Crystal record: Cr4Ru3CoPb4 (Imm2)

The starting structure is that of MnCoSb (F-43m), with Mn replaced by Cr, Sb replaced by Pb, and the Co on one of its sites replaced by Ru.

VASP relaxed the atoms and the lattice in PBE, with PBE PAW potentials (Cr_pv, Co, Ru_pv, Pb_d), a 520 eV cutoff, Gaussian smearing of 0.1 eV and 4×4×4 k-points along the computed cell's own vectors. The spins are collinear and spin–orbit coupling is left out, so no moment has an orbital part. An atom's moment is the part within a sphere round it, so the atoms' moments needn't add up to the cell's. In a test, such moments on V to Ni lay typically 0.2 to 0.4 μB from measured ordered moments. In a test, a search of spin orders like the one below ended with antiparallel spins for three in four known antiferromagnets, and with parallel ones for seven in eight ferromagnets.

Computing times, on virtual CPUs of a shared server
Method | k-points | Work | Runs | Total CPU time
PBE (VASP) | 4×4×4 | 1 cell of 24 atoms, relaxed | 21 | 53 h
A total includes any relaxation, mostly from another method's geometry, and further runs for band edges, spin states, other properties or references, whose cells and meshes can differ.

The PBE formation energy is against the pure elements, each relaxed by the same method, and has no fitted corrections. In a test on known compounds, such values lay typically 0.05 eV per atom from measured enthalpies, and over 0.18 in one case of ten.

The crystal is orthorhombic, Imm2 (No. 44), with a = 8.587 Å, b = 8.627 Å, c = 12.275 Å. These and the sites are of the conventional cell, and the computed one has 24 atoms.

Element | Site | Position | Spin moment in PBE (μB)
Cr | 4d | 0, 0.2687, 0.3679 | 1.60
Cr | 4c | 0.2710, 0, 0.6342 | 1.50
Cr | 4d | 0, 0.3413, 0.8245 | 2.32
Cr | 4c | 0.3391, 0, 0.1742 | −2.42
Co | 2b | 0, 1/2, 0.2529 | 1.04
Co | 2a | 0, 0, 0.5001 | 0.07
Ru | 2b | 0, 1/2, 0.0174 | −0.35
Ru | 2b | 0, 1/2, 0.4851 | −0.13
Ru | 8e | 0.2321, 0.2660, 0.2496 | −0.22
Pb | 4d | 0, 0.1983, 0.0985 | 0.02
Pb | 4c | 0.2008, 0, 0.8986 | −0.04
Pb | 4d | 0, 0.2279, 0.6123 | −0.02
Pb | 4c | 0.2286, 0, 0.3876 | −0.03

Net spin moment of the 24-atom cell: PBE gives 5.74 μB
Formation energy: PBE gives 0.499 eV/atom
Volume: PBE gives 18.94 Å³ per atom

In PBE the state given has antiparallel spins that don't cancel, and no gap or one of under 0.1 eV. Its spins started with sizes of 3 μB on Cr and 2.5 μB on Co. The crystal was first relaxed from a start with parallel spins, and two other patterns of signs were then tried at that geometry. The lower lay 2 meV per atom of Co or Cr below the first state, so it was relaxed in its turn and is the one given. The first had antiparallel spins that don't cancel, with a net moment of 12.58 μB for this cell. So small a difference leaves the true order open. The relaxation kept the symmetry of the atoms and their starting spins. Any distortions of under 0.02 Å were then averaged out. The crystal started in the space group F-43m and ended in Imm2. That change may belong to this one state at 0 K, and need not be seen in a sample.

As the formation energy is positive, the crystal is unstable against its elements in this method.